Relaxed structures: SrPtSn

In SrPtSn, every Sr atom was replaced by Ca, Ba or Eu. Each began in the structure of SrPtSn, and the atoms and the lattice relaxed within its symmetry.

SrPtSn (P213), relaxed in SG4 (VASP):
{"group": "P2_13", "cell": {"a": 6.941}, "sites": [["Pt", "4a", 0.1841, 0.3159, 0.6841], ["Sn", "4a", 0.0793, 0.5793, 0.9207], ["Sr", "4a", 0.0897, 0.0897, 0.0897]]}

CaPtSn (P213), relaxed in PBEsol (VASP):
{"group": "P2_13", "cell": {"a": 6.741}, "sites": [["Ca", "4a", 0.0493, 0.0493, 0.0493], ["Pt", "4a", 0.2045, 0.2955, 0.7045], ["Sn", "4a", 0.0455, 0.5455, 0.9545]]}

CaPtSn (P213), relaxed in SG4 (VASP):
{"group": "P2_13", "cell": {"a": 6.748}, "sites": [["Ca", "4a", 0.0537, 0.0537, 0.0537], ["Pt", "4a", 0.2031, 0.2969, 0.7031], ["Sn", "4a", 0.049, 0.549, 0.951]]}

BaPtSn (P213), relaxed in PBEsol (VASP):
{"group": "P2_13", "cell": {"a": 7.079}, "sites": [["Ba", "4a", 0.0948, 0.0948, 0.0948], ["Pt", "4a", 0.1731, 0.3269, 0.6731], ["Sn", "4a", 0.0885, 0.5885, 0.9115]]}

BaPtSn (P213), relaxed in SG4 (VASP):
{"group": "P2_13", "cell": {"a": 7.075}, "sites": [["Ba", "4a", 0.0959, 0.0959, 0.0959], ["Pt", "4a", 0.1728, 0.3272, 0.6728], ["Sn", "4a", 0.0893, 0.5893, 0.9107]]}

CaPtSn (P213), held on the lattice of SrPtSn, relaxed in r2SCAN (VASP):
{"group": "P2_13", "cell": {"a": 6.992}, "sites": [["Ca", "4a", 0.0538, 0.0538, 0.0538], ["Pt", "4a", 0.1935, 0.3065, 0.6935], ["Sn", "4a", 0.06, 0.56, 0.94]]}

CaPtSn (P213), held on the lattice of SrPtSn, relaxed in PBEsol (VASP):
{"group": "P2_13", "cell": {"a": 6.94}, "sites": [["Ca", "4a", 0.0528, 0.0528, 0.0528], ["Pt", "4a", 0.1959, 0.3041, 0.6959], ["Sn", "4a", 0.059, 0.559, 0.941]]}

CaPtSn (P213), held on the lattice of SrPtSn, relaxed in SG4 (VASP):
{"group": "P2_13", "cell": {"a": 6.94}, "sites": [["Ca", "4a", 0.0569, 0.0569, 0.0569], ["Pt", "4a", 0.1951, 0.3049, 0.6951], ["Sn", "4a", 0.0617, 0.5617, 0.9383]]}
